Relaxed structures: GeSi9

In GeSi9, one Si atom in 36 (site 9 of 9) was replaced by Al, P or As. All runs used one cell of 40 atoms, in which the atoms and the lattice relaxed.

Al substituting for Si (site 9 of 9) in GeSi9 (R3m), 1 in 36, spin-polarized, relaxed in LDA (GPAW):
{"group": "R3m", "cell": {"a": 7.685, "c": 47.189}, "sites": [["Al", "3a", 0, 0, 0.7998], ["Ge", "3a", 0, 0, 0.3505], ["Ge", "9b", 0.1681, 0.3363, 0.683], ["Si", "3a", 0, 0, 0.1501], ["Si", "3a", 0, 0, 0.1997], ["Si", "3a", 0, 0, 0.4011], ["Si", "3a", 0, 0, 0.5514], ["Si", "3a", 0, 0, 0.6007], ["Si", "3a", 0, 0, 0.7489], ["Si", "3a", 0, 0, 0.9486], ["Si", "3a", 0, 0, 0.9979], ["Si", "9b", 0.0006, 0.5003, 0.7506], ["Si", "9b", 0.0008, 0.5004, 0.9992], ["Si", "9b", 0.0014, 0.5007, 0.9497], ["Si", "9b", 0.0034, 0.5017, 0.2004], ["Si", "9b", 0.0063, 0.5032, 0.151], ["Si", "9b", 0.1669, 0.3338, 0.883], ["Si", "9b", 0.1671, 0.3342, 0.7336], ["Si", "9b", 0.1672, 0.3344, 0.9327], ["Si", "9b", 0.1674, 0.3347, 0.1338]]}

P substituting for Si (site 9 of 9) in GeSi9 (R3m), 1 in 36, relaxed in LDA (GPAW):
{"group": "R3m", "cell": {"a": 7.682, "c": 46.631}, "sites": [["Ge", "3a", 0, 0, 0.6504], ["Ge", "9b", 0.1678, 0.3357, 0.983], ["P", "3a", 0, 0, 0.1993], ["Si", "3a", 0, 0, 0.05], ["Si", "3a", 0, 0, 0.2487], ["Si", "3a", 0, 0, 0.4012], ["Si", "3a", 0, 0, 0.4517], ["Si", "3a", 0, 0, 0.5993], ["Si", "3a", 0, 0, 0.7998], ["Si", "3a", 0, 0, 0.8497], ["Si", "3a", 0, 0, 0.9999], ["Si", "9b", 0.0002, 0.5001, 0.4502], ["Si", "9b", 0.0007, 0.5003, 0.0009], ["Si", "9b", 0.0009, 0.5005, 0.2496], ["Si", "9b", 0.0011, 0.5006, 0.0509], ["Si", "9b", 0.0029, 0.5014, 0.8001], ["Si", "9b", 0.1668, 0.3337, 0.9317], ["Si", "9b", 0.1671, 0.3342, 0.7335], ["Si", "9b", 0.1673, 0.3346, 0.1835], ["Si", "9b", 0.1681, 0.3363, 0.5332]]}

As substituting for Si (site 9 of 9) in GeSi9 (R3m), 1 in 36, relaxed in LDA (GPAW) (doubtful):
{"group": "R3m", "cell": {"a": 7.692, "c": 46.822}, "sites": [["As", "3a", 0, 0, 0.8008], ["Ge", "3a", 0, 0, 0.3498], ["Ge", "9b", 0.0009, 0.5005, 0.3499], ["Si", "3a", 0, 0, 0.1504], ["Si", "3a", 0, 0, 0.2002], ["Si", "3a", 0, 0, 0.4007], ["Si", "3a", 0, 0, 0.5495], ["Si", "3a", 0, 0, 0.5997], ["Si", "3a", 0, 0, 0.7494], ["Si", "3a", 0, 0, 0.9495], ["Si", "3a", 0, 0, 0.9994], ["Si", "9b", 0.0001, 0.5, 0.9991], ["Si", "9b", 0.0003, 0.5001, 0.5998], ["Si", "9b", 0.003, 0.5015, 0.8], ["Si", "9b", 0.0116, 0.5058, 0.1506], ["Si", "9b", 0.1668, 0.3335, 0.2826], ["Si", "9b", 0.1669, 0.3338, 0.8832], ["Si", "9b", 0.167, 0.3341, 0.5337], ["Si", "9b", 0.167, 0.3341, 0.0836], ["Si", "9b", 0.1674, 0.3347, 0.7343]]}
